Relaxed structures: Ti4RuAlN2

In Ti4RuAlN2, every Ti atom was replaced by Zr, Nb or Mo. Each began in the structure of Ti4RuAlN2, and the atoms and the lattice relaxed within its symmetry.

Ti4RuAlN2 (P-6m2), relaxed in r2SCAN+D3(BJ)-ATM:
{"group": "P-6m2", "cell": {"a": 2.946, "c": 13.304}, "sites": [["Al", "1b", 0, 0, 0.5], ["N", "2i", "2/3", "1/3", 0.2441], ["Ru", "1c", "1/3", "2/3", 0], ["Ti", "2g", 0, 0, 0.1533], ["Ti", "2h", "1/3", "2/3", 0.3324]]}

Zr4RuAlN2 (P-6m2), relaxed in PBEsol:
{"group": "P-6m2", "cell": {"a": 3.19, "c": 13.962}, "sites": [["Al", "1b", 0, 0, 0.5], ["N", "2i", "2/3", "1/3", 0.2414], ["Ru", "1c", "1/3", "2/3", 0], ["Zr", "2g", 0, 0, 0.1475], ["Zr", "2h", "1/3", "2/3", 0.3333]]}

Nb4RuAlN2 (P-6m2), relaxed in PBEsol:
{"group": "P-6m2", "cell": {"a": 3.056, "c": 13.586}, "sites": [["Al", "1b", 0, 0, 0.5], ["N", "2i", "2/3", "1/3", 0.2444], ["Nb", "2g", 0, 0, 0.1556], ["Nb", "2h", "1/3", "2/3", 0.3344], ["Ru", "1c", "1/3", "2/3", 0]]}

Nb4RuAlN2 (P-6m2), relaxed in r2SCAN+D3(BJ)-ATM:
{"group": "P-6m2", "cell": {"a": 3.057, "c": 13.693}, "sites": [["Al", "1b", 0, 0, 0.5], ["N", "2i", "2/3", "1/3", 0.2441], ["Nb", "2g", 0, 0, 0.1544], ["Nb", "2h", "1/3", "2/3", 0.3356], ["Ru", "1c", "1/3", "2/3", 0]]}

Mo4RuAlN2 (P-6m2), relaxed in PBEsol:
{"group": "P-6m2", "cell": {"a": 2.811, "c": 14.456}, "sites": [["Al", "1b", 0, 0, 0.5], ["Mo", "2g", 0, 0, 0.1521], ["Mo", "2h", "1/3", "2/3", 0.3449], ["N", "2i", "2/3", "1/3", 0.2506], ["Ru", "1c", "1/3", "2/3", 0]]}

Mo4RuAlN2 (P-6m2), held on the lattice of Ti4RuAlN2, relaxed in r2SCAN:
{"group": "P-6m2", "cell": {"a": 2.954, "c": 13.342}, "sites": [["Al", "1b", 0, 0, 0.5], ["Mo", "2g", 0, 0, 0.1554], ["Mo", "2h", "1/3", "2/3", 0.3435], ["N", "2i", "2/3", "1/3", 0.2506], ["Ru", "1c", "1/3", "2/3", 0]]}

Mo4RuAlN2 (P-6m2), held on the lattice of Ti4RuAlN2, relaxed in PBEsol:
{"group": "P-6m2", "cell": {"a": 2.935, "c": 13.269}, "sites": [["Al", "1b", 0, 0, 0.5], ["Mo", "2g", 0, 0, 0.1562], ["Mo", "2h", "1/3", "2/3", 0.3423], ["N", "2i", "2/3", "1/3", 0.2506], ["Ru", "1c", "1/3", "2/3", 0]]}
